Crystal record: SnGeSe2S2 (P1)

SnGeSe2S2 was modelled from SiS2 (P21/c) by replacing Si by Ge, then making a 1 + 1 superlattice of S and Se (100) planes, then replacing 50% of the Ge by Sn in an ordered pattern.

We optimised the atoms and lattice with plane-wave r2SCAN+D3(BJ) in VASP. We then ran the hybrid HSE06+D3(BJ) (VASP) on the result. For comparison we relaxed it with rev-vdW-DF2 (VASP).

Computing times, on virtual CPUs of a shared Intel Xeon server
Method | k-points | One run
r2SCAN+D3(BJ) (VASP) | 4×4×3 | not given
r2SCAN+D3(BJ) (GPAW) | 4×4×3 | 10 min on 8 CPUs
rev-vdW-DF2 (VASP) | 4×4×3 | not given
GLLB-SC (GPAW) | 4×4×3 | 2.5 min on 2 CPUs
TM (VASP) | 4×4×3 | not given
B3PW91 (VASP) | 2×2×2 | not given
HSE06+D3(BJ) (VASP) | 2×2×2 | not given
One run is the wall time to compute the 12-atom cell from scratch, at fixed geometry with those k-points, plus any analysis of its bands, orbitals and charges, which differs between methods.

The formation energy's elemental references include the S8 molecule.

The crystal is triclinic, P1 (No. 1), with a = 6.236 Å, b = 6.289 Å, c = 8.631 Å, α = 89.7°, β = 89.9°, γ = 80.2°. Its sites are Sn (0.121, 0.868, 0.134), (0.875, 0.638, 0.643); Ge (0.856, 0.132, 0.862), (0.136, 0.373, 0.370); Se (0.278, 0.495, 0.603), (0.236, 0.005, 0.873), (0.273, 0.470, 0.132), (0.248, 0.997, 0.390); S (0.780, 0.510, 0.391), (0.738, 0.006, 0.083), (0.737, 0.487, 0.873), (0.721, 0.017, 0.645).

Property | r2SCAN+D3(BJ) | HSE06+D3(BJ) | rev-vdW-DF2
Band gap (eV) | 1.89 | 2.51 | 1.22
Formation energy (eV/atom) | −0.390 | n/a | −0.314
Volume per atom (Å³) | 27.79 | n/a | 27.54
Harmonic-mean hole mass (m_e) | 0.57 | n/a | 0.47

In r2SCAN+D3(BJ) the gap is nearly direct; the valence edge is mainly Se p.

At 0 K, the machine-learned potential SevenNet-l3i5+D3(BJ) finds no imaginary vibration in a supercell of 48 atoms.